Relaxed structures: ZrTiN2

In ZrTiN2, every Ti atom was replaced by V, Mo or Hf. Each began in the structure of ZrTiN2, and the atoms and the lattice relaxed within its symmetry.

ZrVN2 (P3m1), relaxed in PBEsol (VASP):
{"group": "P3m1", "cell": {"a": 3.078, "c": 14.785}, "sites": [["N", "1a", 0, 0, 0.0844], ["N", "1a", 0, 0, 0.6039], ["N", "1b", "1/3", "2/3", 0.2361], ["N", "1b", "1/3", "2/3", 0.7532], ["N", "1c", "2/3", "1/3", 0.4192], ["N", "1c", "2/3", "1/3", 0.9032], ["V", "1a", 0, 0, 0.8276], ["V", "1c", "2/3", "1/3", 0.1615], ["V", "1c", "2/3", "1/3", 0.678], ["Zr", "1a", 0, 0, 0.3266], ["Zr", "1b", "1/3", "2/3", 0.5119], ["Zr", "1b", "1/3", "2/3", 0.9944]]}

ZrMoN2 (P3m1), unstable to distortion according to a learned potential, relaxed in r2SCAN (VASP):
{"group": "P3m1", "cell": {"a": 3.192, "c": 15.076}, "sites": [["Mo", "1a", 0, 0, 0.8367], ["Mo", "1c", "2/3", "1/3", 0.1684], ["Mo", "1c", "2/3", "1/3", 0.6659], ["N", "1a", 0, 0, 0.0807], ["N", "1a", 0, 0, 0.5924], ["N", "1b", "1/3", "2/3", 0.2452], ["N", "1b", "1/3", "2/3", 0.7508], ["N", "1c", "2/3", "1/3", 0.4172], ["N", "1c", "2/3", "1/3", 0.9116], ["Zr", "1a", 0, 0, 0.3259], ["Zr", "1b", "1/3", "2/3", 0.51], ["Zr", "1b", "1/3", "2/3", 0.9953]]}

ZrMoN2 (P3m1), unstable to distortion according to a learned potential, relaxed in PBEsol (VASP):
{"group": "P3m1", "cell": {"a": 3.145, "c": 15.116}, "sites": [["Mo", "1a", 0, 0, 0.8359], ["Mo", "1c", "2/3", "1/3", 0.1643], ["Mo", "1c", "2/3", "1/3", 0.6681], ["N", "1a", 0, 0, 0.0817], ["N", "1a", 0, 0, 0.5943], ["N", "1b", "1/3", "2/3", 0.2432], ["N", "1b", "1/3", "2/3", 0.7515], ["N", "1c", "2/3", "1/3", 0.418], ["N", "1c", "2/3", "1/3", 0.9106], ["Zr", "1a", 0, 0, 0.3288], ["Zr", "1b", "1/3", "2/3", 0.5074], ["Zr", "1b", "1/3", "2/3", 0.9962]]}

ZrHfN2 (P3m1), relaxed in r2SCAN (VASP):
{"group": "P3m1", "cell": {"a": 3.216, "c": 15.787}, "sites": [["Hf", "1a", 0, 0, 0.8336], ["Hf", "1c", "2/3", "1/3", 0.1658], ["Hf", "1c", "2/3", "1/3", 0.6671], ["N", "1a", 0, 0, 0.0868], ["N", "1a", 0, 0, 0.5887], ["N", "1b", "1/3", "2/3", 0.2456], ["N", "1b", "1/3", "2/3", 0.7504], ["N", "1c", "2/3", "1/3", 0.4172], ["N", "1c", "2/3", "1/3", 0.9113], ["Zr", "1a", 0, 0, 0.3338], ["Zr", "1b", "1/3", "2/3", 0.5009], ["Zr", "1b", "1/3", "2/3", 0.9988]]}

ZrHfN2 (P3m1), held on the lattice of ZrTiN2, relaxed in r2SCAN (VASP):
{"group": "P3m1", "cell": {"a": 3.131, "c": 15.283}, "sites": [["Hf", "1a", 0, 0, 0.8334], ["Hf", "1c", "2/3", "1/3", 0.1658], ["Hf", "1c", "2/3", "1/3", 0.6674], ["N", "1a", 0, 0, 0.0859], ["N", "1a", 0, 0, 0.5879], ["N", "1b", "1/3", "2/3", 0.2462], ["N", "1b", "1/3", "2/3", 0.7504], ["N", "1c", "2/3", "1/3", 0.4172], ["N", "1c", "2/3", "1/3", 0.9124], ["Zr", "1a", 0, 0, 0.3335], ["Zr", "1b", "1/3", "2/3", 0.501], ["Zr", "1b", "1/3", "2/3", 0.999]]}

ZrHfN2 (P3m1), held on the lattice of ZrTiN2, relaxed in PBEsol (VASP):
{"group": "P3m1", "cell": {"a": 3.107, "c": 15.169}, "sites": [["Hf", "1a", 0, 0, 0.8333], ["Hf", "1c", "2/3", "1/3", 0.1659], ["Hf", "1c", "2/3", "1/3", 0.6674], ["N", "1a", 0, 0, 0.0853], ["N", "1a", 0, 0, 0.5871], ["N", "1b", "1/3", "2/3", 0.2469], ["N", "1b", "1/3", "2/3", 0.7503], ["N", "1c", "2/3", "1/3", 0.4171], ["N", "1c", "2/3", "1/3", 0.9132], ["Zr", "1a", 0, 0, 0.3333], ["Zr", "1b", "1/3", "2/3", 0.5009], ["Zr", "1b", "1/3", "2/3", 0.9992]]}
